Relaxed structures: TiMo3N4

The amount of S in TiMo3N4 was varied, by putting it in place of one N atom (next to 3 Mo and 3 Ti) in cells of 32 and 8 atoms. In each cell the atoms and the lattice relaxed.

S substituting for N (next to 3 Mo and 3 Ti) in TiMo3N4 (P-3m1), 6.25% S, relaxed in LDA (VASP):
{"group": "P3m1", "cell": {"a": 5.688, "c": 11.247}, "sites": [["Mo", "1b", "1/3", "2/3", 0.2523], ["Mo", "1b", "1/3", "2/3", 0.7488], ["Mo", "1b", "1/3", "2/3", 0.9991], ["Mo", "3d", 0.3305, 0.1653, 0.9989], ["Mo", "3d", 0.3323, 0.1661, 0.7493], ["Mo", "3d", 0.3475, 0.1737, 0.2461], ["N", "1a", 0, 0, 0.1277], ["N", "1c", "2/3", "1/3", 0.6328], ["N", "1c", "2/3", "1/3", 0.8707], ["N", "3d", 0.005, 0.5025, 0.1247], ["N", "3d", 0.1661, 0.3322, 0.869], ["N", "3d", 0.1687, 0.3373, 0.628], ["N", "3d", 0.5013, 0.0026, 0.3726], ["S", "1a", 0, 0, 0.3826], ["Ti", "1b", "1/3", "2/3", 0.5007], ["Ti", "3d", 0.3553, 0.1776, 0.5064]]}

S substituting for N (next to 3 Mo and 3 Ti) in TiMo3N4 (P-3m1), 25% S, relaxed in LDA (VASP):
8
Lattice="2.8839 0 0 -1.442 2.4975 0 0 0 11.7363" pbc="T T T"
N 0 1.665 1.292
Mo 0 0 2.683
S 0 1.665 4.428
Ti 0 0 6.158
N 1.442 0.833 7.512
Mo 0 0 8.873
N 1.442 0.833 10.2
Mo 0 0 11.668
